Relaxed structures: Ti4Al2CN

Hydrostatic pressure was applied to Ti4Al2CN. The atoms and the lattice relaxed at each pressure.

Ti4Al2CN (P-31m), at 5 GPa, relaxed in r2SCAN (VASP):
{"group": "P-31m", "cell": {"a": 5.186, "c": 13.465}, "sites": [["Al", "6k", 0, 0.3331, 0.2507], ["C", "1b", 0, 0, 0.5], ["C", "2c", "1/3", "2/3", 0], ["N", "1a", 0, 0, 0], ["N", "2d", "1/3", "2/3", 0.5], ["Ti", "6k", 0, 0.3309, 0.9141], ["Ti", "6k", 0, 0.3357, 0.5855]]}

Ti4Al2CN (P-31m), at 5 GPa, relaxed in PBEsol (VASP):
{"group": "P-31m", "cell": {"a": 5.157, "c": 13.385}, "sites": [["Al", "6k", 0, 0.3332, 0.2507], ["C", "1b", 0, 0, 0.5], ["C", "2c", "1/3", "2/3", 0], ["N", "1a", 0, 0, 0], ["N", "2d", "1/3", "2/3", 0.5], ["Ti", "6k", 0, 0.3306, 0.9146], ["Ti", "6k", 0, 0.336, 0.5848]]}

Ti4Al2CN (P-31m), at 10 GPa, relaxed in r2SCAN (VASP):
{"group": "P-31m", "cell": {"a": 5.14, "c": 13.345}, "sites": [["Al", "6k", 0, 0.3331, 0.2507], ["C", "1b", 0, 0, 0.5], ["C", "2c", "1/3", "2/3", 0], ["N", "1a", 0, 0, 0], ["N", "2d", "1/3", "2/3", 0.5], ["Ti", "6k", 0, 0.3308, 0.9133], ["Ti", "6k", 0, 0.3357, 0.5862]]}

Ti4Al2CN (P-31m), at 10 GPa, relaxed in PBEsol (VASP):
{"group": "P-31m", "cell": {"a": 5.11, "c": 13.264}, "sites": [["Al", "6k", 0, 0.3332, 0.2506], ["C", "1b", 0, 0, 0.5], ["C", "2c", "1/3", "2/3", 0], ["N", "1a", 0, 0, 0], ["N", "2d", "1/3", "2/3", 0.5], ["Ti", "6k", 0, 0.3306, 0.9138], ["Ti", "6k", 0, 0.336, 0.5856]]}

Ti4Al2CN (P-31m), at 15 GPa, relaxed in r2SCAN (VASP):
{"group": "P-31m", "cell": {"a": 5.099, "c": 13.238}, "sites": [["Al", "6k", 0, 0.3331, 0.2506], ["C", "1b", 0, 0, 0.5], ["C", "2c", "1/3", "2/3", 0], ["N", "1a", 0, 0, 0], ["N", "2d", "1/3", "2/3", 0.5], ["Ti", "6k", 0, 0.3308, 0.9127], ["Ti", "6k", 0, 0.3357, 0.5869]]}

Ti4Al2CN (P-31m), at 15 GPa, relaxed in PBEsol (VASP):
{"group": "P-31m", "cell": {"a": 5.069, "c": 13.157}, "sites": [["Al", "6k", 0, 0.3332, 0.2506], ["C", "1b", 0, 0, 0.5], ["C", "2c", "1/3", "2/3", 0], ["N", "1a", 0, 0, 0], ["N", "2d", "1/3", "2/3", 0.5], ["Ti", "6k", 0, 0.3306, 0.9131], ["Ti", "6k", 0, 0.336, 0.5863]]}

Ti4Al2CN (P-31m), at 20 GPa, relaxed in r2SCAN (VASP):
{"group": "P-31m", "cell": {"a": 5.061, "c": 13.141}, "sites": [["Al", "6k", 0, 0.3331, 0.2506], ["C", "1b", 0, 0, 0.5], ["C", "2c", "1/3", "2/3", 0], ["N", "1a", 0, 0, 0], ["N", "2d", "1/3", "2/3", 0.5], ["Ti", "6k", 0, 0.3308, 0.9121], ["Ti", "6k", 0, 0.3358, 0.5875]]}

Ti4Al2CN (P-31m), at 20 GPa, relaxed in PBEsol (VASP):
{"group": "P-31m", "cell": {"a": 5.031, "c": 13.061}, "sites": [["Al", "6k", 0, 0.3331, 0.2506], ["C", "1b", 0, 0, 0.5], ["C", "2c", "1/3", "2/3", 0], ["N", "1a", 0, 0, 0], ["N", "2d", "1/3", "2/3", 0.5], ["Ti", "6k", 0, 0.3306, 0.9125], ["Ti", "6k", 0, 0.336, 0.5869]]}
